Relaxed structures: Ru2Cl5Br

In Ru2Cl5Br, one Cl atom in 20 (site 1 of 3) was replaced by S, Se or Te. All runs used one cell of 32 atoms, in which the atoms and the lattice relaxed.

Ru2Cl5Br (Amm2), relaxed in r2SCAN+D3(BJ):
{"group": "Amm2", "cell": {"a": 5.651, "b": 10.571, "c": 6.211}, "sites": [["Br", "2a", 0, 0, 0.6729], ["Cl", "2b", 0.5, 0, 0.3066], ["Cl", "4d", 0, 0.1545, 0.1505], ["Cl", "4e", 0.5, 0.1557, 0.8517], ["Ru", "4c", 0.2507, 0, 0.0001]]}

Ru2Cl5Br (Amm2), relaxed in rVV10:
{"group": "Amm2", "cell": {"a": 5.757, "b": 10.491, "c": 6.174}, "sites": [["Br", "2a", 0, 0, 0.6662], ["Cl", "2b", 0.5, 0, 0.3135], ["Cl", "4d", 0, 0.1578, 0.1534], ["Cl", "4e", 0.5, 0.159, 0.8487], ["Ru", "4c", 0.251, 0, 0.0002]]}

S substituting for Cl (site 1 of 3) in Ru2Cl5Br (Amm2), 1 in 20, relaxed in r2SCAN+D3(BJ):
{"group": "Amm2", "cell": {"a": 10.561, "b": 11.31, "c": 12.41}, "sites": [["Br", "4d", 0, 0.2459, 0.4129], ["Br", "4e", 0.5, 0.2496, 0.165], ["Cl", "2a", 0, 0, 0.0929], ["Cl", "2b", 0.5, 0, 0.3483], ["Cl", "2b", 0.5, 0, 0.8479], ["Cl", "4c", 0.1565, 0, 0.3238], ["Cl", "4c", 0.1571, 0, 0.8233], ["Cl", "4c", 0.344, 0, 0.0748], ["Cl", "4c", 0.3441, 0, 0.5767], ["Cl", "8f", 0.1547, 0.2479, 0.173], ["Cl", "8f", 0.3452, 0.2495, 0.4262], ["Ru", "4d", 0, 0.1224, 0.7431], ["Ru", "4d", 0, 0.1225, 0.2479], ["Ru", "4e", 0.5, 0.1248, 0.001], ["Ru", "4e", 0.5, 0.1248, 0.5014], ["S", "2a", 0, 0, 0.6059]]}

S substituting for Cl (site 1 of 3) in Ru2Cl5Br (Amm2), 1 in 20, relaxed in rVV10:
{"group": "Amm2", "cell": {"a": 10.473, "b": 11.513, "c": 12.347}, "sites": [["Br", "4d", 0, 0.2463, 0.4168], ["Br", "4e", 0.5, 0.2496, 0.1682], ["Cl", "2a", 0, 0, 0.0903], ["Cl", "2b", 0.5, 0, 0.3447], ["Cl", "2b", 0.5, 0, 0.8444], ["Cl", "4c", 0.1592, 0, 0.3255], ["Cl", "4c", 0.1606, 0, 0.8247], ["Cl", "4c", 0.3405, 0, 0.0762], ["Cl", "4c", 0.3408, 0, 0.5783], ["Cl", "8f", 0.1583, 0.2482, 0.1714], ["Cl", "8f", 0.3418, 0.2495, 0.4247], ["Ru", "4d", 0, 0.1223, 0.7429], ["Ru", "4d", 0, 0.1236, 0.2482], ["Ru", "4e", 0.5, 0.1247, 0.5012], ["Ru", "4e", 0.5, 0.1247, 0.0009], ["S", "2a", 0, 0, 0.6021]]}

Se substituting for Cl (site 1 of 3) in Ru2Cl5Br (Amm2), 1 in 20, relaxed in r2SCAN+D3(BJ):
{"group": "Amm2", "cell": {"a": 10.547, "b": 11.322, "c": 12.423}, "sites": [["Br", "4d", 0, 0.2477, 0.4125], ["Br", "4e", 0.5, 0.2493, 0.1657], ["Cl", "2a", 0, 0, 0.0941], ["Cl", "2b", 0.5, 0, 0.3495], ["Cl", "2b", 0.5, 0, 0.8488], ["Cl", "4c", 0.1568, 0, 0.8207], ["Cl", "4c", 0.1571, 0, 0.3251], ["Cl", "4c", 0.3437, 0, 0.0752], ["Cl", "4c", 0.3443, 0, 0.5783], ["Cl", "8f", 0.1548, 0.2466, 0.1736], ["Cl", "8f", 0.345, 0.2494, 0.4272], ["Ru", "4d", 0, 0.1219, 0.2491], ["Ru", "4d", 0, 0.1224, 0.7419], ["Ru", "4e", 0.5, 0.1248, 0.0017], ["Ru", "4e", 0.5, 0.1249, 0.5024], ["Se", "2a", 0, 0, 0.5908]]}

Se substituting for Cl (site 1 of 3) in Ru2Cl5Br (Amm2), 1 in 20, relaxed in rVV10:
{"group": "Amm2", "cell": {"a": 10.461, "b": 11.528, "c": 12.376}, "sites": [["Br", "4d", 0, 0.2476, 0.417], ["Br", "4e", 0.5, 0.2493, 0.1685], ["Cl", "2a", 0, 0, 0.092], ["Cl", "2b", 0.5, 0, 0.3459], ["Cl", "2b", 0.5, 0, 0.8453], ["Cl", "4c", 0.1597, 0, 0.3264], ["Cl", "4c", 0.16, 0, 0.8224], ["Cl", "4c", 0.3403, 0, 0.0763], ["Cl", "4c", 0.3411, 0, 0.5798], ["Cl", "8f", 0.1585, 0.247, 0.1722], ["Cl", "8f", 0.3417, 0.2494, 0.4255], ["Ru", "4d", 0, 0.1228, 0.742], ["Ru", "4d", 0, 0.1235, 0.2494], ["Ru", "4e", 0.5, 0.1247, 0.0014], ["Ru", "4e", 0.5, 0.1247, 0.502], ["Se", "2a", 0, 0, 0.5872]]}

Te substituting for Cl (site 1 of 3) in Ru2Cl5Br (Amm2), 1 in 20, relaxed in r2SCAN+D3(BJ):
{"group": "Amm2", "cell": {"a": 10.5, "b": 11.35, "c": 12.515}, "sites": [["Br", "4d", 0, 0.2459, 0.4089], ["Br", "4e", 0.5, 0.2487, 0.1668], ["Cl", "2a", 0, 0, 0.0921], ["Cl", "2b", 0.5, 0, 0.3531], ["Cl", "2b", 0.5, 0, 0.8517], ["Cl", "4c", 0.1567, 0, 0.8208], ["Cl", "4c", 0.1614, 0, 0.322], ["Cl", "4c", 0.343, 0, 0.0759], ["Cl", "4c", 0.3438, 0, 0.5816], ["Cl", "8f", 0.1542, 0.2459, 0.1745], ["Cl", "8f", 0.3445, 0.2488, 0.4298], ["Ru", "4d", 0, 0.118, 0.2474], ["Ru", "4d", 0, 0.1193, 0.7412], ["Ru", "4e", 0.5, 0.1248, 0.0035], ["Ru", "4e", 0.5, 0.1249, 0.5048], ["Te", "2a", 0, 0, 0.5716]]}

Te substituting for Cl (site 1 of 3) in Ru2Cl5Br (Amm2), 1 in 20, relaxed in rVV10:
{"group": "Amm2", "cell": {"a": 10.425, "b": 11.547, "c": 12.494}, "sites": [["Br", "4d", 0, 0.2461, 0.4161], ["Br", "4e", 0.5, 0.2488, 0.1685], ["Cl", "2a", 0, 0, 0.0927], ["Cl", "2b", 0.5, 0, 0.3489], ["Cl", "2b", 0.5, 0, 0.8477], ["Cl", "4c", 0.1593, 0, 0.822], ["Cl", "4c", 0.1624, 0, 0.3237], ["Cl", "4c", 0.3398, 0, 0.0763], ["Cl", "4c", 0.3408, 0, 0.582], ["Cl", "8f", 0.1588, 0.2466, 0.1734], ["Cl", "8f", 0.3415, 0.2489, 0.4272], ["Ru", "4d", 0, 0.1219, 0.7415], ["Ru", "4d", 0, 0.1227, 0.2489], ["Ru", "4e", 0.5, 0.1247, 0.0024], ["Ru", "4e", 0.5, 0.1248, 0.5035], ["Te", "2a", 0, 0, 0.5699]]}
